Tetragonal BaYSe2F from first principles

The starting structure is a calculated one from the Alexandria database (agm001652854).

Method
We optimised the atoms and lattice with plane-wave r2SCAN in our DFT code, keeping the symmetry. We then ran G0W0@r2SCAN (VASP) on the result. For comparison we relaxed it with PBEsol (our DFT code) and the machine-learned potential PET-MAD-S 1.6.

Computing times, on virtual CPUs of a shared AMD EPYC server
Method | k-points | One run
r2SCAN (our DFT code) | 5×5×6 | 32 s on 1 CPU
PBEsol (our DFT code) | 5×5×6 | 24 s on 1 CPU
r2SCAN+D3(BJ) (our DFT code) | 5×5×6 | 35 s on 1 CPU
HISS (our DFT code) | 3×3×3 | 25 s on 1 CPU
HSE06 (VASP) | 3×3×3 | not given
G0W0@r2SCAN (VASP) | 4×4×4 | not given
QSGW (VASP) | 2×2×2 | not given
PET-MAD-S 1.6 | n/a | under 1 s on 1 CPU
One run is the wall time to compute the 5-atom cell from scratch, at fixed geometry with those k-points, plus any analysis of its bands, orbitals and charges, which differs between methods.

The G0W0@r2SCAN gap is rough, as its basis and k-mesh aren't fully converged. A static permittivity above about 25 can be sensitive to the pseudopotential for Ba. Programs then differ by 10 to 40%, and two that agree can share an error.

Structure
The crystal is tetragonal (P4/mmm). Its primitive cell in POSCAR format:
BaYSe2F
1.0
-5.5879 0 0
0 -5.5879 0
0 0 4.3549
F Se Y Ba
1 2 1 1
Direct
0.5 0.5 0
0 0.5 0.5
0.5 0 0.5
0.5 0.5 0.5
0 0 0

Properties
Property | r2SCAN | G0W0@r2SCAN | PBEsol | PET-MAD-S 1.6
Band gap (eV) | 1.98 | 3.03 | 1.45 | n/a
Formation energy (eV/atom) | −2.875 | n/a | −2.552 | −2.896
Volume per atom (Å³) | 27.20 | n/a | 26.36 | 27.36
Mean static permittivity | 26.5 | n/a | n/a | n/a
Bulk modulus (GPa) | n/a | n/a | 60 | 58
Harmonic-mean electron mass (m_e) | 0.348 | n/a | 0.306 | n/a

In r2SCAN the gap is indirect; the valence edge is mainly Se p; the conduction edge is mainly Y d. QSGW tends to overestimate gaps. The self-consistent QSGW in the program VASP gives a band gap of 3.28 eV.

Stability
At 0 K, r2SCAN finds no imaginary vibration at the zone centre, though PET-MAD-S 1.6 finds a vibration that is very soft or unstable.